Relaxed structures: GaAlSb2

In GaAlSb2, one Al atom in 7 was replaced by Ti, Zn or Pb. All runs used one cell of 28 atoms, in which the atoms and the lattice relaxed.

Ti substituting for Al in GaAlSb2 (R3m), 1 in 7, spin-polarized, relaxed in PBEsol:
{"group": "R3", "cell": {"a": 11.5, "c": 21.295}, "sites": [["Al", "9b", 0.0459, 0.809, 0.8813], ["Al", "9b", 0.1436, 0.4294, 0.214], ["Ga", "3a", 0, 0, 0.7143], ["Ga", "9b", 0.0479, 0.8087, 0.3818], ["Ga", "9b", 0.1426, 0.4281, 0.7135], ["Sb", "3a", 0, 0, 0.0879], ["Sb", "3a", 0, 0, 0.5897], ["Sb", "9b", 0.0481, 0.8082, 0.2569], ["Sb", "9b", 0.0483, 0.8104, 0.7559], ["Sb", "9b", 0.1414, 0.4284, 0.5892], ["Sb", "9b", 0.1428, 0.4283, 0.0887], ["Ti", "3a", 0, 0, 0.2142]]}

Pb substituting for Al in GaAlSb2 (R3m), 1 in 7, relaxed in PBEsol:
{"group": "R3", "cell": {"a": 11.591, "c": 21.422}, "sites": [["Al", "9b", 0.0432, 0.2333, 0.3108], ["Al", "9b", 0.1436, 0.7101, 0.6421], ["Ga", "3a", 0, 0, 0.1423], ["Ga", "9b", 0.0489, 0.242, 0.8109], ["Ga", "9b", 0.1417, 0.716, 0.1407], ["Pb", "3a", 0, 0, 0.6427], ["Sb", "3a", 0, 0, 0.2672], ["Sb", "3a", 0, 0, 0.7792], ["Sb", "9b", 0.0441, 0.2382, 0.9349], ["Sb", "9b", 0.0489, 0.2384, 0.4358], ["Sb", "9b", 0.1267, 0.7203, 0.264], ["Sb", "9b", 0.1444, 0.7151, 0.767]]}
